Relaxed structures: Rb2TeSe4

The amount of Nb in Rb2TeSe4 was varied, by putting it in place of one Te atom in cells of 42 and 28 atoms. In each cell the atoms and the lattice relaxed.

Rb2TeSe4 (C2/m), relaxed in r2SCAN (VASP):
{"group": "C2/m", "cell": {"a": 11.152, "b": 8.675, "c": 5.327, "beta": 115.44}, "sites": [["Rb", "4i", 0.1778, 0.5, 0.3346], ["Se", "8j", 0.0817, 0.235, 0.7341], ["Te", "2a", 0, 0, 0]]}

Rb2TeSe4 (C2/m), relaxed in PBEsol (GPAW):
{"group": "C2/m", "cell": {"a": 10.825, "b": 8.595, "c": 5.274, "beta": 117.59}, "sites": [["Rb", "4i", 0.1758, 0.5, 0.3374], ["Se", "8j", 0.0874, 0.2348, 0.7465], ["Te", "2a", 0, 0, 0]]}

Nb substituting for Te in Rb2TeSe4 (C2/m), 16.7% Nb, spin-polarized, relaxed in r2SCAN (VASP):
{"group": "C2/m", "cell": {"a": 11.001, "b": 26.173, "c": 10.791, "beta": 113.17}, "sites": [["Nb", "2a", 0, 0, 0], ["Rb", "4i", 0.1738, 0.5, 0.6621], ["Rb", "4i", 0.1961, 0.5, 0.1624], ["Rb", "8j", 0.1686, 0.165, 0.6734], ["Rb", "8j", 0.1993, 0.1723, 0.1751], ["Se", "8j", 0.0076, 0.0747, 0.8568], ["Se", "8j", 0.0628, 0.2538, 0.8569], ["Se", "8j", 0.072, 0.4131, 0.86], ["Se", "8j", 0.0884, 0.2576, 0.3718], ["Se", "8j", 0.0895, 0.4129, 0.3653], ["Se", "8j", 0.1033, 0.0785, 0.3909], ["Te", "2c", 0, 0, 0.5], ["Te", "4g", 0, 0.3361, 0], ["Te", "4h", 0, 0.336, 0.5]]}

Nb substituting for Te in Rb2TeSe4 (C2/m), 16.7% Nb, spin-polarized, relaxed in PBEsol (GPAW):
{"group": "C2/m", "cell": {"a": 10.696, "b": 25.876, "c": 10.7, "beta": 114.25}, "sites": [["Nb", "2a", 0, 0, 0], ["Rb", "4i", 0.1709, 0.5, 0.6668], ["Rb", "4i", 0.199, 0.5, 0.1582], ["Rb", "8j", 0.1665, 0.1658, 0.679], ["Rb", "8j", 0.2054, 0.1718, 0.1685], ["Se", "8j", 0.0037, 0.0747, 0.855], ["Se", "8j", 0.0524, 0.2535, 0.8543], ["Se", "8j", 0.065, 0.4147, 0.8571], ["Se", "8j", 0.1009, 0.2573, 0.3838], ["Se", "8j", 0.1039, 0.4135, 0.3781], ["Se", "8j", 0.113, 0.0788, 0.3995], ["Te", "2c", 0, 0, 0.5], ["Te", "4g", 0, 0.3373, 0], ["Te", "4h", 0, 0.3364, 0.5]]}

Nb substituting for Te in Rb2TeSe4 (C2/m), 25% Nb, spin-polarized, relaxed in r2SCAN (VASP):
{"group": "C2/m", "cell": {"a": 10.784, "b": 17.597, "c": 10.896, "beta": 112.22}, "sites": [["Nb", "2a", 0, 0, 0], ["Rb", "4i", 0.1607, 0, 0.6882], ["Rb", "4i", 0.1664, 0.5, 0.6764], ["Rb", "8j", 0.1915, 0.2655, 0.1851], ["Se", "8j", 0.1097, 0.3828, 0.8963], ["Se", "8j", 0.1346, 0.1367, 0.416], ["Se", "8j", 0.1426, 0.37, 0.4238], ["Se", "8j", 0.144, 0.1111, 0.9949], ["Te", "2b", 0, 0.5, 0], ["Te", "4h", 0, 0.2509, 0.5]]}

Nb substituting for Te in Rb2TeSe4 (C2/m), 25% Nb, spin-polarized, relaxed in PBEsol (GPAW):
{"group": "C2/m", "cell": {"a": 10.625, "b": 17.527, "c": 10.558, "beta": 113.7}, "sites": [["Nb", "2a", 0, 0, 0], ["Rb", "4i", 0.1588, 0, 0.6868], ["Rb", "4i", 0.1724, 0.5, 0.6713], ["Rb", "8j", 0.1945, 0.2666, 0.182], ["Se", "8j", 0.0973, 0.3841, 0.8805], ["Se", "8j", 0.1314, 0.1381, 0.4131], ["Se", "8j", 0.1356, 0.3703, 0.4145], ["Se", "8j", 0.1475, 0.11, 0.9999], ["Te", "2b", 0, 0.5, 0], ["Te", "4h", 0, 0.2514, 0.5]]}
